Relaxed structures: Ti2W2AlC3

The amount of B in Ti2W2AlC3 was varied, by putting it in place of one C atom (site 1 of 3) in cells of 64 and 16 atoms. In each cell the atoms and the lattice relaxed.

Ti2W2AlC3 (P63mc), relaxed in LDA (GPAW):
{"group": "P6_3mc", "cell": {"a": 2.996, "c": 23.384}, "sites": [["Al", "2b", "1/3", "2/3", 0.2504], ["C", "2a", 0, 0, 0.0002], ["C", "2b", "1/3", "2/3", 0.6088], ["C", "2b", "1/3", "2/3", 0.8928], ["Ti", "2a", 0, 0, 0.1552], ["Ti", "2b", "1/3", "2/3", 0.4453], ["W", "2a", 0, 0, 0.3425], ["W", "2b", "1/3", "2/3", 0.0548]]}

Ti2W2AlC3 (P63mc), relaxed in r2SCAN+SOC (our DFT code):
{"group": "P6_3mc", "cell": {"a": 3.029, "c": 23.698}, "sites": [["Al", "2b", "1/3", "2/3", 0.2509], ["C", "2a", 0, 0, 0.0002], ["C", "2b", "1/3", "2/3", 0.6088], ["C", "2b", "1/3", "2/3", 0.8929], ["Ti", "2a", 0, 0, 0.1549], ["Ti", "2b", "1/3", "2/3", 0.4453], ["W", "2a", 0, 0, 0.3424], ["W", "2b", "1/3", "2/3", 0.0547]]}

B substituting for C (site 1 of 3) in Ti2W2AlC3 (P63mc), 4.17% B, relaxed in r2SCAN (our DFT code):
{"group": "P3m1", "cell": {"a": 6.067, "c": 23.693}, "sites": [["Al", "1a", 0, 0, 0.7511], ["Al", "1b", "1/3", "2/3", 0.2505], ["Al", "3d", 0.3338, 0.1669, 0.2505], ["Al", "3d", 0.5001, 0.0003, 0.7511], ["B", "1a", 0, 0, 0.3923], ["C", "1a", 0, 0, 0.1086], ["C", "1b", "1/3", "2/3", 0.6091], ["C", "1b", "1/3", "2/3", 0.8928], ["C", "1c", "2/3", "1/3", 0.0002], ["C", "1c", "2/3", "1/3", 0.5009], ["C", "3d", 0.0001, 0.5001, 0.1085], ["C", "3d", 0.0006, 0.5003, 0.3926], ["C", "3d", 0.1667, 0.3333, 0.0001], ["C", "3d", 0.1669, 0.3338, 0.5007], ["C", "3d", 0.3333, "1/6", 0.8928], ["C", "3d", 0.3334, 0.1667, 0.609], ["Ti", "1a", 0, 0, 0.9451], ["Ti", "1b", "1/3", "2/3", 0.4448], ["Ti", "1c", "2/3", "1/3", 0.1545], ["Ti", "1c", "2/3", "1/3", 0.6553], ["Ti", "3d", 0, 0.5, 0.9452], ["Ti", "3d", 0.1666, 0.3332, 0.6554], ["Ti", "3d", 0.1667, 0.3334, 0.1548], ["Ti", "3d", 0.3355, 0.1678, 0.446], ["W", "1a", 0, 0, 0.5553], ["W", "1b", "1/3", "2/3", 0.0547], ["W", "1c", "2/3", "1/3", 0.3421], ["W", "1c", "2/3", "1/3", 0.8424], ["W", "3d", 0.0009, 0.5005, 0.555], ["W", "3d", 0.1666, 0.3333, 0.8424], ["W", "3d", 0.1685, 0.337, 0.3413], ["W", "3d", 0.3331, 0.1666, 0.0546]]}

B substituting for C (site 1 of 3) in Ti2W2AlC3 (P63mc), 4.17% B, relaxed in PBEsol (our DFT code):
{"group": "P3m1", "cell": {"a": 6.036, "c": 23.569}, "sites": [["Al", "1a", 0, 0, 0.7507], ["Al", "1b", "1/3", "2/3", 0.25], ["Al", "3d", 0.3337, 0.1669, 0.2501], ["Al", "3d", 0.5001, 0.0002, 0.7507], ["B", "1a", 0, 0, 0.3926], ["C", "1a", 0, 0, 0.1086], ["C", "1b", "1/3", "2/3", 0.6092], ["C", "1b", "1/3", "2/3", 0.893], ["C", "1c", "2/3", "1/3", 0.5007], ["C", "1c", "2/3", "1/3", 0], ["C", "3d", 0.0001, 0.5, 0.1086], ["C", "3d", 0.0005, 0.5003, 0.3929], ["C", "3d", 0.1667, 0.3333, 0.9999], ["C", "3d", 0.1669, 0.3337, 0.5005], ["C", "3d", 0.3333, 0.1667, 0.8931], ["C", "3d", 0.3334, 0.1667, 0.609], ["Ti", "1a", 0, 0, 0.9452], ["Ti", "1b", "1/3", "2/3", 0.4448], ["Ti", "1c", "2/3", "1/3", 0.1545], ["Ti", "1c", "2/3", "1/3", 0.6552], ["Ti", "3d", 0, 0.5, 0.9452], ["Ti", "3d", 0.1666, 0.3332, 0.6554], ["Ti", "3d", 0.1667, 0.3333, 0.1547], ["Ti", "3d", 0.3361, 0.168, 0.4461], ["W", "1a", 0, 0, 0.5553], ["W", "1b", "1/3", "2/3", 0.0547], ["W", "1c", "2/3", "1/3", 0.3424], ["W", "1c", "2/3", "1/3", 0.8427], ["W", "3d", 0.0009, 0.5004, 0.555], ["W", "3d", 0.1666, 0.3333, 0.8427], ["W", "3d", 0.1688, 0.3375, 0.3415], ["W", "3d", 0.3331, 0.1666, 0.0546]]}

B substituting for C (site 1 of 3) in Ti2W2AlC3 (P63mc), 4.17% B, relaxed in r2SCAN+SOC (our DFT code):
{"group": "P3m1", "cell": {"a": 6.064, "c": 23.698}, "sites": [["Al", "1a", 0, 0, 0.751], ["Al", "1b", "1/3", "2/3", 0.2504], ["Al", "3d", 0.3338, 0.1669, 0.2504], ["Al", "3d", 0.5001, 0.0003, 0.7511], ["B", "1a", 0, 0, 0.3923], ["C", "1a", 0, 0, 0.1086], ["C", "1b", "1/3", "2/3", 0.6091], ["C", "1b", "1/3", "2/3", 0.8928], ["C", "1c", "2/3", "1/3", 0.0002], ["C", "1c", "2/3", "1/3", 0.5009], ["C", "3d", 0.0001, 0.5001, 0.1085], ["C", "3d", 0.0006, 0.5003, 0.3926], ["C", "3d", 0.1667, 0.3333, 0.0001], ["C", "3d", 0.1669, 0.3338, 0.5007], ["C", "3d", 0.3333, 0.1667, 0.8928], ["C", "3d", 0.3334, 0.1667, 0.609], ["Ti", "1a", 0, 0, 0.9451], ["Ti", "1b", "1/3", "2/3", 0.4449], ["Ti", "1c", "2/3", "1/3", 0.1545], ["Ti", "1c", "2/3", "1/3", 0.6553], ["Ti", "3d", 0, 0.5, 0.9452], ["Ti", "3d", 0.1666, 0.3332, 0.6554], ["Ti", "3d", 0.1667, 0.3333, 0.1547], ["Ti", "3d", 0.3355, 0.1677, 0.4461], ["W", "1a", 0, 0, 0.5553], ["W", "1b", "1/3", "2/3", 0.0547], ["W", "1c", "2/3", "1/3", 0.3421], ["W", "1c", "2/3", "1/3", 0.8424], ["W", "3d", 0.001, 0.5005, 0.5551], ["W", "3d", 0.1666, 0.3333, 0.8424], ["W", "3d", 0.1685, 0.337, 0.3413], ["W", "3d", 0.3331, 0.1666, 0.0546]]}

B substituting for C (site 1 of 3) in Ti2W2AlC3 (P63mc), 4.17% B, relaxed in HSE06 (our DFT code):
{"group": "P3m1", "cell": {"a": 6.04, "c": 23.594}, "sites": [["Al", "1a", 0, 0, 0.7511], ["Al", "1b", "1/3", "2/3", 0.2505], ["Al", "3d", 0.3337, 0.1668, 0.2505], ["Al", "3d", 0.5001, 0.0002, 0.7511], ["B", "1a", 0, 0, 0.3926], ["C", "1a", 0, 0, 0.1087], ["C", "1b", "1/3", "2/3", 0.6092], ["C", "1b", "1/3", "2/3", 0.8932], ["C", "1c", "2/3", "1/3", 0.5006], ["C", "1c", "2/3", "1/3", 0], ["C", "3d", 0.0001, 0.5001, 0.1086], ["C", "3d", 0.0007, 0.5003, 0.393], ["C", "3d", 0.1666, 0.3333, 0.9999], ["C", "3d", 0.1669, 0.3337, 0.5005], ["C", "3d", 0.3333, 0.1667, 0.8932], ["C", "3d", 0.3335, 0.1667, 0.6091], ["Ti", "1a", 0, 0, 0.9451], ["Ti", "1b", "1/3", "2/3", 0.4448], ["Ti", "1c", "2/3", "1/3", 0.1541], ["Ti", "1c", "2/3", "1/3", 0.6549], ["Ti", "3d", 0, 0.5, 0.9452], ["Ti", "3d", 0.1666, 0.3332, 0.655], ["Ti", "3d", 0.1667, 0.3334, 0.1543], ["Ti", "3d", 0.3357, 0.1679, 0.446], ["W", "1a", 0, 0, 0.5553], ["W", "1b", "1/3", "2/3", 0.0546], ["W", "1c", "2/3", "1/3", 0.3422], ["W", "1c", "2/3", "1/3", 0.8426], ["W", "3d", 0.0009, 0.5004, 0.555], ["W", "3d", 0.1666, 0.3332, 0.8426], ["W", "3d", 0.1686, 0.3372, 0.3414], ["W", "3d", 0.333, 0.1665, 0.0546]]}

B substituting for C (site 1 of 3) in Ti2W2AlC3 (P63mc), 16.7% B, relaxed in r2SCAN (our DFT code):
16
Lattice="3.0401 0 0 -1.52 2.6328 0 0 0 23.7519" pbc="T T T"
W 0 1.755 1.287
C 1.52 0.878 2.559
Ti 0 0 3.654
Al 0 1.755 5.909
W 0 0 8.04
B 1.52 0.878 9.289
Ti 0 1.755 10.641
C 0 0 11.932
W 1.52 0.878 13.216
C 0 1.755 14.486
Ti 0 0 15.599
Al 1.52 0.878 17.854
W 0 0 20.018
C 0 1.755 21.209
Ti 1.52 0.878 22.45
C 0 0 23.748

B substituting for C (site 1 of 3) in Ti2W2AlC3 (P63mc), 16.7% B, relaxed in PBEsol (our DFT code):
16
Lattice="3.0247 0 0 -1.5123 2.6194 0 0 0 23.6278" pbc="T T T"
W 0 1.746 1.28
C 1.512 0.873 2.547
Ti 0 0 3.633
Al 0 1.746 5.87
W 0 0 8
B 1.512 0.873 9.251
Ti 0 1.746 10.594
C 0 0 11.862
W 1.512 0.873 13.145
C 0 1.746 14.411
Ti 0 0 15.515
Al 1.512 0.873 17.752
W 0 0 19.92
C 0 1.746 21.104
Ti 1.512 0.873 22.334
C 0 0 23.62

B substituting for C (site 1 of 3) in Ti2W2AlC3 (P63mc), 16.7% B, relaxed in LDA (GPAW):
16
Lattice="3.005 0 0 -1.5025 2.6024 0 0 0 23.4388" pbc="T T T"
W 0 1.735 1.272
C 1.503 0.867 2.528
Ti 0 0 3.611
Al 0 1.735 5.822
W 0 0 7.935
B 1.503 0.867 9.173
Ti 0 1.735 10.507
C 0 0 11.769
W 1.503 0.867 13.04
C 0 1.735 14.296
Ti 0 0 15.397
Al 1.503 0.867 17.606
W 0 0 19.757
C 0 1.735 20.928
Ti 1.503 0.867 22.153
C 0 0 23.434

B substituting for C (site 1 of 3) in Ti2W2AlC3 (P63mc), 16.7% B, relaxed in r2SCAN+SOC (our DFT code):
16
Lattice="3.0392 0 0 -1.5196 2.632 0 0 0 23.755" pbc="T T T"
W 0 1.755 1.287
C 1.52 0.877 2.56
Ti 0 0 3.654
Al 0 1.755 5.911
W 0 0 8.042
B 1.52 0.877 9.291
Ti 0 1.755 10.641
C 0 0 11.934
W 1.52 0.877 13.217
C 0 1.755 14.488
Ti 0 0 15.6
Al 1.52 0.877 17.854
W 0 0 20.02
C 0 1.755 21.213
Ti 1.52 0.877 22.455
C 0 0 23.752

B substituting for C (site 1 of 3) in Ti2W2AlC3 (P63mc), 16.7% B, relaxed in HSE06 (our DFT code):
16
Lattice="3.0276 0 0 -1.5138 2.622 0 0 0 23.6438" pbc="T T T"
W 0 1.748 1.278
C 1.514 0.874 2.547
Ti 0 0 3.629
Al 0 1.748 5.878
W 0 0 8.001
B 1.514 0.874 9.252
Ti 0 1.748 10.593
C 0 0 11.877
W 1.514 0.874 13.162
C 0 1.748 14.427
Ti 0 0 15.523
Al 1.514 0.874 17.778
W 0 0 19.931
C 0 1.748 21.121
Ti 1.514 0.874 22.341
C 0 0 23.635
